Relaxed structures from a DFT study of Cr on Al's site in Al2O3 (R-3c)

They can include metastable forms and reference structures, such as a clean host or a free molecule. Learned potentials proposed many of the starting structures, and made any amorphous part.

A periodic cell (Al31CrO48, charge +3), relaxed in r2SCAN:
80
Lattice="-4.7595 -8.2436 0 -9.5189 0 0 -4.7595 -2.7479 -8.6638" pbc="T T T"
Al -9.573 -8.186 -8.476
Al -7.158 -4.2 -8.476
Al -11.818 -4.104 -8.474
Al -14.274 -8.245 -8.426
O -13.315 -9.634 -7.59
O -15.957 -8.381 -7.593
O -11.18 -8.381 -7.575
O -8.802 -6.77 -7.591
O -13.554 -6.717 -7.592
O -10.977 -5.48 -7.591
O -6.185 -5.495 -7.574
O -8.771 -4.241 -7.592
O -11.184 -2.61 -7.575
O -8.728 -9.686 -7.53
O -13.54 -4.087 -7.526
O -6.277 -2.711 -7.535
Al -7.165 -6.881 -6.742
Al -11.891 -6.842 -6.741
Al -9.493 -2.77 -6.742
Cr -4.752 -2.747 -6.737
Al -9.517 -5.497 -6.254
Al -16.56 -9.602 -6.218
Al -11.954 -9.544 -6.217
Al -14.31 -5.584 -6.217
O -10.263 -9.759 -5.411
O -14.958 -9.736 -5.407
O -7.886 -8.17 -5.446
O -12.646 -8.093 -5.407
O -15.224 -6.909 -5.408
O -10.448 -6.87 -5.423
O -12.645 -5.575 -5.445
O -7.86 -5.619 -5.423
O -10.241 -4.001 -5.424
O -5.458 -4.012 -5.417
O -12.829 -2.723 -5.423
O -8.017 -2.75 -5.449
Al -9.505 -8.214 -4.561
Al -11.876 -4.147 -4.56
Al -7.17 -4.13 -4.56
Al -14.276 -8.245 -4.538
Al -11.898 -6.876 -4.083
Al -7.131 -6.87 -4.081
Al -9.521 -2.746 -4.081
Al -4.762 -2.749 -3.996
O -10.969 -8.253 -3.261
O -8.775 -6.987 -3.253
O -11.178 -5.395 -3.252
O -6.406 -5.377 -3.262
O -8.598 -4.11 -3.252
O -3.836 -4.131 -3.252
O -11.176 -2.863 -3.262
O -4.02 -1.26 -3.251
O -6.215 -8.251 -3.239
O -13.551 -6.98 -3.239
O -6.417 -2.86 -3.247
O -8.784 -1.261 -3.239
Al -9.516 -5.498 -2.432
Al -4.766 -5.502 -2.429
Al -7.137 -1.369 -2.428
Al -2.369 -1.382 -2.428
Al -14.277 -8.244 -1.918
Al -9.493 -8.248 -1.93
Al -11.911 -4.141 -1.931
Al -7.146 -4.099 -1.93
O -7.834 -8.364 -1.057
O -10.204 -6.767 -1.093
O -12.839 -5.521 -1.059
O -8.073 -5.457 -1.094
O -10.273 -4.27 -1.094
O -5.497 -4.229 -1.097
O -3.107 -2.652 -1.096
O -7.878 -2.606 -1.056
O -5.669 -1.369 -1.096
O -12.628 -8.333 -1.048
O -5.508 -6.773 -1.049
O -10.416 -1.386 -1.049
Al -11.821 -6.857 -0.312
Al -7.186 -6.812 -0.308
Al -9.545 -2.823 -0.31
Al -4.758 -2.749 -0.249

A periodic cell (Al31CrO48, charge +1, atomic moments summing to 1.8 μB), relaxed in r2SCAN:
80
Lattice="-4.7595 -8.2436 0 -9.5189 0 0 -4.7595 -2.7479 -8.6638" pbc="T T T"
Al -14.273 -8.241 -8.429
Al -9.53 -8.221 -8.44
Al -11.861 -4.107 -8.446
Al -7.141 -4.149 -8.444
O -13.335 -9.619 -7.589
O -8.598 -9.613 -7.594
O -11.168 -8.357 -7.582
O -15.927 -8.349 -7.589
O -8.785 -6.754 -7.589
O -13.543 -6.742 -7.591
O -10.969 -5.484 -7.59
O -6.198 -5.49 -7.581
O -13.523 -4.198 -7.578
O -8.778 -4.23 -7.587
O -6.376 -2.657 -7.586
O -11.163 -2.623 -7.585
Al -11.887 -6.854 -6.747
Al -7.141 -6.864 -6.745
Cr -4.756 -2.752 -6.712
Al -9.508 -2.749 -6.748
Al -16.624 -9.598 -6.264
Al -11.918 -9.582 -6.252
Al -14.282 -5.526 -6.255
Al -9.512 -5.49 -6.262
O -14.992 -9.725 -5.42
O -10.255 -9.725 -5.404
O -12.629 -8.114 -5.417
O -7.867 -8.134 -5.428
O -15.201 -6.875 -5.417
O -10.437 -6.862 -5.422
O -12.627 -5.59 -5.43
O -7.861 -5.603 -5.422
O -10.24 -4.002 -5.424
O -5.475 -4.022 -5.4
O -12.816 -2.728 -5.413
O -8.04 -2.743 -5.434
Al -14.274 -8.239 -4.567
Al -9.504 -8.22 -4.571
Al -11.883 -4.132 -4.57
Al -7.154 -4.12 -4.569
Al -11.894 -6.868 -4.093
Al -7.129 -6.865 -4.093
Al -9.517 -2.74 -4.096
Al -4.76 -2.744 -4.038
O -10.966 -8.243 -3.261
O -6.211 -8.24 -3.251
O -13.545 -6.977 -3.251
O -8.778 -6.977 -3.253
O -11.166 -5.383 -3.256
O -6.405 -5.375 -3.258
O -8.595 -4.11 -3.255
O -3.832 -4.122 -3.254
O -11.168 -2.856 -3.26
O -6.412 -2.854 -3.25
O -8.785 -1.258 -3.255
O -4.018 -1.256 -3.252
Al -9.514 -5.491 -2.42
Al -4.758 -5.497 -2.416
Al -7.138 -1.361 -2.418
Al -2.366 -1.371 -2.418
Al -14.272 -8.24 -1.925
Al -9.507 -8.239 -1.927
Al -11.897 -4.124 -1.929
Al -7.136 -4.11 -1.927
O -7.85 -8.353 -1.079
O -12.618 -8.346 -1.086
O -10.232 -6.756 -1.09
O -5.487 -6.757 -1.082
O -12.821 -5.495 -1.086
O -8.059 -5.48 -1.091
O -10.248 -4.238 -1.095
O -5.486 -4.227 -1.091
O -7.864 -2.623 -1.08
O -3.101 -2.636 -1.091
O -10.427 -1.376 -1.08
O -5.67 -1.369 -1.092
Al -11.879 -6.86 -0.265
Al -7.144 -6.845 -0.269
Al -9.52 -2.769 -0.272
Al -4.753 -2.745 -0.248

A periodic cell (Al31CrO48, charge -1, atomic moments summing to 3.5 μB), relaxed in r2SCAN:
80
Lattice="-4.7595 -8.2436 0 -9.5189 0 0 -4.7595 -2.7479 -8.6638" pbc="T T T"
Al -14.261 -8.242 -8.421
Al -9.505 -8.217 -8.431
Al -11.89 -4.126 -8.428
Al -7.151 -4.133 -8.432
O -13.379 -9.61 -7.579
O -8.454 -9.414 -7.632
O -11.16 -8.355 -7.583
O -15.862 -8.317 -7.576
O -13.539 -6.792 -7.579
O -8.778 -6.726 -7.587
O -10.968 -5.506 -7.585
O -6.219 -5.492 -7.575
O -13.494 -4.375 -7.623
O -8.803 -4.229 -7.588
O -11.166 -2.636 -7.586
O -6.551 -2.631 -7.629
Cr -4.755 -2.744 -6.826
Al -11.902 -6.877 -6.741
Al -7.127 -6.873 -6.738
Al -9.521 -2.744 -6.741
Al -16.666 -9.609 -6.275
Al -11.895 -9.634 -6.264
Al -9.516 -5.498 -6.261
Al -14.281 -5.477 -6.243
O -15.006 -9.731 -5.412
O -10.3 -9.703 -5.359
O -12.629 -8.139 -5.413
O -7.863 -8.127 -5.404
O -15.2 -6.878 -5.406
O -10.437 -6.873 -5.417
O -12.615 -5.618 -5.41
O -7.877 -5.616 -5.405
O -10.245 -4.016 -5.417
O -8.068 -2.757 -5.407
O -12.769 -2.738 -5.381
O -5.509 -4.144 -5.253
Al -9.52 -8.25 -4.572
Al -14.278 -8.246 -4.576
Al -11.895 -4.123 -4.574
Al -7.154 -4.14 -4.549
Al -11.898 -6.872 -4.096
Al -7.138 -6.877 -4.089
Al -4.774 -2.773 -4.146
Al -9.517 -2.747 -4.096
O -13.548 -6.983 -3.25
O -8.796 -6.983 -3.253
O -11.158 -5.384 -3.262
O -8.603 -4.13 -3.251
O -4.04 -1.271 -3.257
O -10.987 -8.235 -3.231
O -6.214 -8.249 -3.245
O -6.435 -5.419 -3.192
O -3.821 -4.115 -3.244
O -11.153 -2.856 -3.238
O -6.415 -2.868 -3.234
O -8.79 -1.263 -3.247
Al -9.519 -5.5 -2.406
Al -4.748 -5.491 -2.414
Al -7.14 -1.385 -2.408
Al -2.39 -1.372 -2.415
Al -14.276 -8.245 -1.914
Al -9.529 -8.246 -1.938
Al -11.891 -4.108 -1.941
Al -7.13 -4.132 -1.924
O -12.626 -8.353 -1.073
O -7.883 -8.356 -1.118
O -10.246 -6.755 -1.092
O -5.476 -6.761 -1.07
O -12.803 -5.472 -1.131
O -8.062 -5.5 -1.08
O -10.241 -4.231 -1.094
O -5.48 -4.23 -1.079
O -7.86 -2.652 -1.109
O -3.109 -2.632 -1.086
O -10.44 -1.378 -1.079
O -5.681 -1.374 -1.084
Al -7.147 -6.882 -0.245
Al -11.891 -6.831 -0.246
Al -9.502 -2.763 -0.237
Al -4.758 -2.742 -0.24

A periodic cell (Al31CrO48, charge -3), relaxed in r2SCAN:
80
Lattice="-4.7595 -8.2436 0 -9.5189 0 0 -4.7595 -2.7479 -8.6638" pbc="T T T"
Al -9.541 -8.268 -8.411
Al -14.322 -8.244 -8.444
Al -11.896 -4.149 -8.443
Al -6.863 -4.077 -7.904
O -11.336 -10.603 -7.743
O -6.199 -5.74 -7.663
O -13.468 -4.43 -7.661
O -13.453 -9.572 -7.605
O -8.594 -9.594 -7.605
O -15.947 -8.403 -7.593
O -11.184 -8.26 -7.603
O -13.53 -6.829 -7.602
O -8.787 -6.764 -7.579
O -10.933 -5.485 -7.596
O -8.742 -4.215 -7.557
O -11.186 -2.672 -7.595
Al -11.904 -6.844 -6.758
Al -9.54 -2.708 -6.752
Al -7.142 -6.958 -6.732
Cr -5.046 -2.99 -6.604
Al -16.77 -9.696 -6.279
Al -11.862 -9.592 -6.305
Al -14.282 -5.465 -6.286
Al -9.51 -5.495 -6.269
O -15.074 -9.735 -5.419
O -12.646 -8.131 -5.415
O -7.883 -8.149 -5.417
O -15.209 -6.915 -5.421
O -10.433 -6.86 -5.417
O -12.594 -5.634 -5.433
O -7.85 -5.618 -5.434
O -10.252 -4.023 -5.417
O -12.784 -2.794 -5.353
O -8.146 -2.666 -5.425
O -10.332 -9.647 -5.316
O -5.299 -4.295 -5.023
Al -7.051 -4.033 -4.823
Al -14.302 -8.267 -4.581
Al -9.526 -8.242 -4.57
Al -11.899 -4.141 -4.549
Al -11.913 -6.88 -4.116
Al -7.128 -6.859 -4.079
Al -9.537 -2.752 -4.098
Al -4.728 -2.755 -4.123
O -13.55 -6.981 -3.256
O -8.819 -6.961 -3.302
O -11.165 -5.398 -3.27
O -8.604 -4.122 -3.297
O -6.415 -2.854 -3.293
O -8.805 -1.261 -3.251
O -6.222 -8.258 -3.232
O -11.001 -8.222 -3.226
O -6.432 -5.451 -3.169
O -3.776 -4.121 -3.182
O -11.143 -2.849 -3.21
O -4.04 -1.262 -3.245
Al -9.519 -5.483 -2.442
Al -4.754 -5.487 -2.408
Al -7.146 -1.39 -2.428
Al -2.412 -1.367 -2.274
Al -7.126 -4.136 -2.026
Al -14.302 -8.245 -1.903
Al -9.548 -8.235 -1.947
Al -11.906 -4.108 -1.914
O -7.929 -8.271 -1.199
O -7.854 -2.67 -1.156
O -12.634 -8.374 -1.098
O -10.287 -6.758 -1.107
O -5.485 -6.733 -1.107
O -12.812 -5.502 -1.09
O -8.096 -5.471 -1.132
O -10.24 -4.253 -1.126
O -5.484 -4.213 -1.102
O -3.118 -2.658 -1.105
O -5.681 -1.376 -1.09
O -10.442 -1.362 -1.021
Al -7.21 -6.843 -0.346
Al -9.489 -2.785 -0.264
Al -4.697 -2.732 -0.251
Al -11.94 -6.881 -0.226

A periodic cell (Al31CrO48, charge -3, atomic moments summing to 3.5 μB), relaxed in r2SCAN:
80
Lattice="-4.7595 -8.2436 0 -9.5189 0 0 -4.7595 -2.7479 -8.6638" pbc="T T T"
Al -14.276 -8.244 -8.421
Al -9.52 -8.22 -8.416
Al -11.87 -4.134 -8.417
Al -7.159 -4.142 -8.418
O -13.429 -9.584 -7.574
O -8.421 -9.354 -7.602
O -11.171 -8.354 -7.575
O -15.859 -8.31 -7.573
O -13.542 -6.838 -7.574
O -8.775 -6.727 -7.58
O -10.953 -5.525 -7.58
O -6.214 -5.502 -7.575
O -13.401 -4.512 -7.603
O -8.823 -4.239 -7.581
O -11.164 -2.635 -7.575
O -6.728 -2.625 -7.604
Cr -4.766 -2.744 -7.296
Al -11.915 -6.881 -6.734
Al -7.118 -6.882 -6.734
Al -9.516 -2.729 -6.733
Al -9.516 -5.497 -6.258
Al -16.704 -9.644 -6.241
Al -11.85 -9.649 -6.241
Al -14.272 -5.439 -6.242
O -15.013 -9.728 -5.397
O -12.625 -8.143 -5.398
O -7.853 -8.113 -5.391
O -15.19 -6.865 -5.398
O -10.433 -6.866 -5.407
O -12.612 -5.63 -5.391
O -7.872 -5.608 -5.407
O -10.244 -4.019 -5.407
O -8.083 -2.749 -5.391
O -10.311 -9.663 -5.306
O -5.512 -4.104 -5.305
O -12.724 -2.726 -5.307
Al -14.277 -8.244 -4.564
Al -9.518 -8.245 -4.564
Al -11.896 -4.121 -4.564
Al -7.137 -4.124 -4.563
Al -4.756 -2.75 -4.257
Al -11.899 -6.875 -4.087
Al -7.132 -6.872 -4.087
Al -9.518 -2.745 -4.086
O -8.793 -6.973 -3.255
O -11.157 -5.384 -3.254
O -8.6 -4.133 -3.254
O -10.985 -8.218 -3.208
O -6.213 -8.246 -3.239
O -13.548 -6.984 -3.238
O -6.427 -5.407 -3.209
O -3.827 -4.116 -3.248
O -11.139 -2.865 -3.209
O -6.405 -2.872 -3.248
O -8.789 -1.26 -3.238
O -4.039 -1.26 -3.249
Al -9.516 -5.497 -2.404
Al -4.745 -5.484 -2.416
Al -7.131 -1.393 -2.416
Al -2.395 -1.373 -2.417
Al -9.533 -8.252 -1.938
Al -14.276 -8.244 -1.869
Al -11.894 -4.106 -1.937
Al -7.122 -4.134 -1.937
O -12.598 -8.355 -1.071
O -7.894 -8.36 -1.129
O -10.245 -6.754 -1.09
O -5.503 -6.738 -1.073
O -12.805 -5.472 -1.128
O -8.065 -5.5 -1.091
O -10.24 -4.24 -1.09
O -5.48 -4.229 -1.077
O -7.85 -2.662 -1.128
O -3.115 -2.637 -1.077
O -10.45 -1.401 -1.074
O -5.676 -1.384 -1.077
Al -7.186 -6.885 -0.229
Al -11.883 -6.823 -0.229
Al -9.481 -2.783 -0.228
Al -4.758 -2.75 -0.234

A periodic cell (Al31CrO48, charge -2, atomic moments summing to 4.1 μB), relaxed in r2SCAN:
80
Lattice="-4.7595 -8.2436 0 -9.5189 0 0 -4.7595 -2.7479 -8.6638" pbc="T T T"
Al -14.276 -8.244 -8.419
Al -9.517 -8.219 -8.416
Al -11.872 -4.135 -8.418
Al -7.159 -4.138 -8.418
O -13.426 -9.585 -7.575
O -8.424 -9.357 -7.611
O -11.169 -8.352 -7.579
O -15.861 -8.31 -7.575
O -13.54 -6.837 -7.575
O -8.773 -6.726 -7.583
O -10.954 -5.526 -7.583
O -6.216 -5.5 -7.579
O -13.404 -4.511 -7.611
O -8.823 -4.238 -7.583
O -11.164 -2.637 -7.579
O -6.721 -2.623 -7.612
Cr -4.761 -2.746 -7.246
Al -11.914 -6.882 -6.734
Al -7.117 -6.882 -6.734
Al -9.517 -2.728 -6.734
Al -9.517 -5.497 -6.259
Al -11.851 -9.651 -6.245
Al -16.705 -9.643 -6.246
Al -14.271 -5.44 -6.246
O -15.013 -9.728 -5.398
O -12.624 -8.143 -5.399
O -7.856 -8.114 -5.393
O -15.19 -6.866 -5.399
O -10.433 -6.866 -5.407
O -12.613 -5.629 -5.392
O -7.872 -5.608 -5.407
O -10.244 -4.019 -5.407
O -8.082 -2.751 -5.392
O -10.316 -9.661 -5.301
O -5.512 -4.109 -5.301
O -12.722 -2.724 -5.302
Al -14.276 -8.245 -4.573
Al -9.518 -8.246 -4.563
Al -11.896 -4.121 -4.563
Al -7.136 -4.125 -4.563
Al -4.757 -2.75 -4.252
Al -11.899 -6.874 -4.09
Al -7.133 -6.872 -4.091
Al -9.517 -2.745 -4.089
O -8.794 -6.972 -3.255
O -11.156 -5.383 -3.255
O -8.599 -4.134 -3.255
O -10.992 -8.217 -3.203
O -6.212 -8.246 -3.238
O -13.549 -6.984 -3.237
O -6.424 -5.415 -3.203
O -3.826 -4.114 -3.244
O -11.133 -2.859 -3.203
O -6.404 -2.873 -3.244
O -8.789 -1.259 -3.238
O -4.04 -1.26 -3.245
Al -9.517 -5.497 -2.403
Al -4.743 -5.483 -2.413
Al -7.132 -1.395 -2.414
Al -2.396 -1.37 -2.414
Al -9.534 -8.251 -1.941
Al -14.276 -8.245 -1.889
Al -11.894 -4.106 -1.94
Al -7.123 -4.134 -1.941
O -12.615 -8.355 -1.066
O -7.894 -8.356 -1.133
O -10.247 -6.755 -1.091
O -5.494 -6.753 -1.066
O -12.803 -5.474 -1.132
O -8.062 -5.501 -1.091
O -10.24 -4.237 -1.091
O -5.479 -4.234 -1.076
O -7.854 -2.664 -1.132
O -3.112 -2.635 -1.077
O -10.442 -1.386 -1.067
O -5.68 -1.382 -1.077
Al -7.184 -6.885 -0.228
Al -11.884 -6.825 -0.228
Al -9.482 -2.782 -0.228
Al -4.758 -2.749 -0.233

A periodic cell (Al31CrO48, atomic moments summing to 2.7 μB), relaxed in r2SCAN:
80
Lattice="-4.7595 -8.2436 0 -9.5189 0 0 -4.7595 -2.7479 -8.6638" pbc="T T T"
Al -14.271 -8.239 -8.43
Al -9.515 -8.227 -8.436
Al -11.88 -4.119 -8.436
Al -7.14 -4.125 -8.436
O -13.363 -9.609 -7.588
O -8.551 -9.554 -7.606
O -11.162 -8.351 -7.586
O -15.911 -8.339 -7.588
O -13.54 -6.766 -7.588
O -8.781 -6.746 -7.589
O -10.967 -5.496 -7.589
O -6.209 -5.489 -7.586
O -13.511 -4.292 -7.606
O -8.789 -4.228 -7.589
O -11.165 -2.63 -7.586
O -6.474 -2.625 -7.607
Al -11.89 -6.866 -6.745
Al -7.132 -6.863 -6.745
Al -9.514 -2.744 -6.745
Cr -4.752 -2.744 -6.716
Al -16.641 -9.601 -6.269
Al -11.907 -9.608 -6.268
Al -14.268 -5.505 -6.268
Al -9.512 -5.49 -6.265
O -14.997 -9.724 -5.419
O -10.271 -9.706 -5.385
O -12.625 -8.125 -5.418
O -7.862 -8.126 -5.419
O -15.194 -6.868 -5.419
O -10.433 -6.862 -5.42
O -12.619 -5.604 -5.419
O -7.863 -5.604 -5.42
O -10.24 -4.007 -5.42
O -5.484 -4.04 -5.386
O -12.783 -2.726 -5.385
O -8.056 -2.744 -5.419
Al -14.272 -8.239 -4.574
Al -9.509 -8.226 -4.571
Al -11.883 -4.126 -4.57
Al -7.146 -4.12 -4.57
Al -11.893 -6.867 -4.097
Al -7.129 -6.865 -4.097
Al -9.514 -2.74 -4.097
Al -4.753 -2.743 -4.073
O -6.211 -8.238 -3.253
O -13.542 -6.976 -3.253
O -8.782 -6.974 -3.257
O -11.162 -5.38 -3.257
O -8.593 -4.117 -3.256
O -3.828 -4.118 -3.251
O -6.405 -2.856 -3.251
O -8.784 -1.256 -3.253
O -4.025 -1.254 -3.251
O -10.971 -8.235 -3.249
O -6.406 -5.381 -3.249
O -11.159 -2.854 -3.249
Al -9.512 -5.491 -2.414
Al -4.751 -5.493 -2.413
Al -7.135 -1.37 -2.413
Al -2.373 -1.367 -2.413
Al -14.272 -8.238 -1.925
Al -9.515 -8.238 -1.93
Al -11.89 -4.114 -1.93
Al -7.132 -4.119 -1.93
O -12.62 -8.351 -1.086
O -7.867 -8.35 -1.099
O -10.241 -6.752 -1.092
O -5.483 -6.753 -1.086
O -12.811 -5.486 -1.099
O -8.056 -5.491 -1.092
O -10.24 -4.231 -1.092
O -5.481 -4.227 -1.09
O -7.859 -2.637 -1.099
O -3.104 -2.633 -1.09
O -10.434 -1.369 -1.086
O -5.673 -1.37 -1.091
Al -11.888 -6.857 -0.254
Al -7.141 -6.865 -0.254
Al -9.508 -2.75 -0.254
Al -4.753 -2.743 -0.246

A periodic cell (Al31CrO48, charge +2, atomic moments summing to 0.9 μB), relaxed in r2SCAN:
80
Lattice="-4.7595 -8.2436 0 -9.5189 0 0 -4.7595 -2.7479 -8.6638" pbc="T T T"
Al -9.551 -8.215 -8.456
Al -11.837 -4.109 -8.465
Al -14.27 -8.242 -8.425
Al -7.149 -4.167 -8.444
O -13.332 -9.626 -7.586
O -15.943 -8.368 -7.591
O -11.174 -8.369 -7.574
O -8.798 -6.768 -7.587
O -13.549 -6.721 -7.588
O -10.979 -5.484 -7.588
O -6.188 -5.497 -7.576
O -8.782 -4.241 -7.586
O -13.555 -4.117 -7.574
O -6.348 -2.682 -7.572
O -11.175 -2.622 -7.583
O -8.665 -9.652 -7.538
Al -11.891 -6.853 -6.744
Al -7.154 -6.875 -6.745
Al -9.505 -2.761 -6.743
Cr -4.751 -2.755 -6.707
Al -9.518 -5.497 -6.255
Al -16.6 -9.606 -6.242
Al -11.935 -9.572 -6.243
Al -14.304 -5.56 -6.225
O -10.263 -9.754 -5.407
O -14.981 -9.733 -5.413
O -7.882 -8.154 -5.437
O -12.639 -8.109 -5.414
O -15.216 -6.899 -5.411
O -10.446 -6.871 -5.42
O -12.64 -5.584 -5.437
O -7.864 -5.614 -5.422
O -10.246 -4.005 -5.421
O -5.474 -4.017 -5.405
O -12.82 -2.73 -5.416
O -8.036 -2.749 -5.439
Al -14.276 -8.248 -4.552
Al -9.508 -8.222 -4.563
Al -11.882 -4.143 -4.56
Al -7.166 -4.128 -4.563
Al -11.9 -6.875 -4.089
Al -7.133 -6.872 -4.086
Al -9.522 -2.745 -4.086
Al -4.761 -2.756 -4.014
O -10.97 -8.251 -3.261
O -8.779 -6.986 -3.252
O -11.174 -5.395 -3.251
O -6.408 -5.38 -3.261
O -8.599 -4.114 -3.25
O -11.175 -2.865 -3.258
O -4.019 -1.265 -3.252
O -6.215 -8.249 -3.244
O -13.549 -6.983 -3.246
O -3.835 -4.133 -3.247
O -6.417 -2.861 -3.247
O -8.787 -1.263 -3.243
Al -9.515 -5.499 -2.423
Al -4.767 -5.506 -2.419
Al -7.139 -1.369 -2.425
Al -2.367 -1.38 -2.416
Al -14.277 -8.242 -1.92
Al -9.499 -8.248 -1.928
Al -11.907 -4.137 -1.926
Al -7.141 -4.111 -1.925
O -7.846 -8.362 -1.068
O -12.624 -8.337 -1.062
O -10.214 -6.765 -1.092
O -5.495 -6.763 -1.07
O -12.83 -5.515 -1.065
O -8.063 -5.475 -1.086
O -10.261 -4.257 -1.091
O -5.491 -4.23 -1.091
O -7.872 -2.615 -1.067
O -3.102 -2.647 -1.087
O -10.425 -1.381 -1.066
O -5.67 -1.373 -1.096
Al -11.839 -6.86 -0.289
Al -7.157 -6.842 -0.278
Al -9.537 -2.793 -0.293
Al -4.753 -2.751 -0.248

A periodic cell (Al75CrO114, charge +3), relaxed in r2SCAN:
190
Lattice="7.1392 9.6176 4.3319 11.8987 -1.3739 -4.3319 -4.7595 10.9915 -4.3319" pbc="T T T"
O 7.882 8.29 -7.531
O 5.62 9.639 -7.53
O 7.917 10.924 -7.53
Cr 7.142 9.617 -6.731
Al 7.113 6.783 -6.219
Al 9.609 11.011 -6.219
Al 4.7 11.058 -6.219
O 8.779 4.26 -5.43
O 6.204 5.471 -5.406
O 10.964 5.512 -5.423
O 4.044 6.761 -5.426
O 8.772 6.796 -5.449
O 1.673 8.359 -5.422
O 6.444 8.351 -5.416
O 11.162 8.365 -5.426
O 3.88 9.615 -5.448
O 8.586 9.648 -5.417
O 1.681 10.878 -5.43
O 6.391 10.854 -5.414
O 11.199 10.88 -5.406
O 8.768 12.442 -5.448
O 4.018 12.501 -5.406
O 6.214 13.727 -5.426
O 10.961 13.716 -5.43
O 8.784 14.982 -5.422
Al 7.139 4.107 -4.562
Al 11.897 4.147 -4.584
Al 0.025 8.233 -4.585
Al 2.369 12.374 -4.562
Al 11.913 12.372 -4.562
Al 9.499 16.472 -4.585
Al 4.728 8.237 -4.546
Al 9.541 8.219 -4.546
Al 7.151 12.396 -4.546
Al 11.84 1.445 -4.152
Al -2.287 9.634 -4.153
Al 11.868 17.774 -4.152
Al 4.754 5.487 -4.082
Al 9.516 5.484 -4.089
Al 2.373 9.627 -4.089
Al 11.911 9.616 -4.082
Al 4.757 13.75 -4.082
Al 9.532 13.742 -4.089
Al 7.139 9.618 -3.996
O 8.113 -0.026 -3.265
O 12.614 2.842 -3.259
O 7.874 2.852 -3.252
O 10.441 4.112 -3.261
O 7.868 5.385 -3.257
O 12.624 5.376 -3.255
O 0.725 6.99 -3.255
O 5.495 6.99 -3.265
O 10.242 6.975 -3.256
O 8.062 8.239 -3.253
O -1.464 8.265 -3.259
O 3.3 8.252 -3.256
O 0.722 9.512 -3.261
O 5.484 9.508 -3.252
O 10.238 9.506 -3.265
O 3.11 11.103 -3.257
O 7.874 11.106 -3.253
O 0.914 12.365 -3.252
O 5.688 12.356 -3.265
O 10.442 12.365 -3.257
O -1.697 13.597 -3.266
O 7.878 13.625 -3.256
O 12.633 13.636 -3.252
O 10.258 15.228 -3.261
O 15.006 15.281 -3.266
O 8.072 16.487 -3.255
O 10.271 17.746 -3.259
O 10.24 1.226 -3.245
O 5.684 4.121 -3.246
O 3.108 5.386 -3.25
O 12.821 8.241 -3.25
O -1.678 11.129 -3.246
O 12.628 11.105 -3.245
O 3.108 13.627 -3.246
O 5.492 15.226 -3.25
O 12.858 16.498 -3.246
Al 4.768 2.75 -2.417
Al 9.512 2.769 -2.4
Al 14.261 2.753 -2.42
Al -2.366 6.883 -2.42
Al 2.377 6.871 -2.411
Al 7.138 6.86 -2.399
Al 11.9 6.866 -2.411
Al 0.023 10.987 -2.4
Al 4.753 10.998 -2.399
Al 9.53 10.995 -2.399
Al 14.274 10.996 -2.416
Al 2.379 15.106 -2.417
Al 7.144 15.116 -2.411
Al 11.885 15.096 -2.4
Al 9.526 19.217 -2.42
Al 4.793 -0.006 -1.952
Al 16.648 12.396 -1.952
Al -0.02 16.462 -1.952
Al 2.379 4.128 -1.929
Al 7.138 4.124 -1.919
Al 11.891 4.123 -1.929
Al 4.756 8.243 -1.909
Al 9.523 8.241 -1.909
Al 14.275 8.239 -1.929
Al 0.006 8.25 -1.929
Al 2.384 12.367 -1.919
Al 7.141 12.37 -1.909
Al 11.899 12.363 -1.919
Al 4.767 16.486 -1.929
Al 9.523 16.48 -1.929
O 4.069 1.477 -1.1
O 1.437 2.726 -1.06
O 6.22 2.751 -1.083
O -0.741 4.02 -1.098
O 4.021 3.997 -1.078
O 8.792 4.016 -1.084
O 1.644 5.606 -1.088
O 6.408 5.609 -1.086
O 11.171 5.606 -1.087
O 15.929 5.591 -1.098
O 3.836 6.868 -1.087
O 8.596 6.871 -1.081
O 13.363 6.863 -1.088
O 1.651 8.133 -1.087
O 6.411 8.134 -1.084
O 11.174 8.131 -1.087
O 15.96 8.124 -1.06
O 4.034 9.73 -1.08
O 8.789 9.728 -1.084
O 13.567 9.726 -1.078
O 1.463 10.988 -1.084
O 6.22 10.99 -1.084
O 10.978 10.988 -1.086
O 15.726 11.028 -1.099
O 4.035 12.257 -1.085
O 8.791 12.251 -1.081
O 13.547 12.254 -1.083
O 1.654 13.848 -1.083
O 11.166 13.849 -1.084
O 6.411 13.854 -1.087
O 3.833 15.129 -1.078
O 8.599 15.114 -1.087
O 1.626 16.348 -1.1
O 6.414 16.383 -1.088
O 4.024 18.003 -1.061
O 6.233 19.242 -1.098
Al 2.461 1.391 -0.317
Al 4.756 5.492 -0.255
Al 11.905 9.615 -0.255
Al 16.605 9.678 -0.316
Al 4.76 13.746 -0.255
Al 2.356 17.783 -0.317
Al 9.521 5.498 -0.244
Al 2.382 9.616 -0.243
Al 7.14 9.618 -0.247
Al 9.518 13.739 -0.244
Al 4.773 2.755 0.234
Al 2.377 6.869 0.234
Al 7.14 6.866 0.238
Al 11.903 6.866 0.234
Al 4.758 10.993 0.239
Al 9.523 10.993 0.238
Al 14.268 10.998 0.234
Al 2.381 15.099 0.234
Al 7.142 15.118 0.234
O 5.481 4.228 1.078
O 3.295 5.488 1.073
O 8.062 5.502 1.093
O 5.491 6.756 1.085
O 10.25 6.757 1.084
O 3.108 8.355 1.084
O 7.868 8.358 1.096
O 12.639 8.352 1.073
O 5.685 9.617 1.096
O 10.443 9.621 1.085
O 3.115 10.877 1.094
O 7.868 10.878 1.096
O 12.638 10.875 1.078
O 5.487 12.476 1.086
O 10.244 12.473 1.093
O 3.303 13.749 1.078
O 8.063 13.742 1.084
O 5.487 15.013 1.073
Al 4.753 8.237 1.887
Al 9.53 8.241 1.887
Al 7.138 12.376 1.887
Al 7.14 9.618 2.394
O 6.242 8.236 3.286
O 8.786 9.531 3.286
O 6.393 11.086 3.286
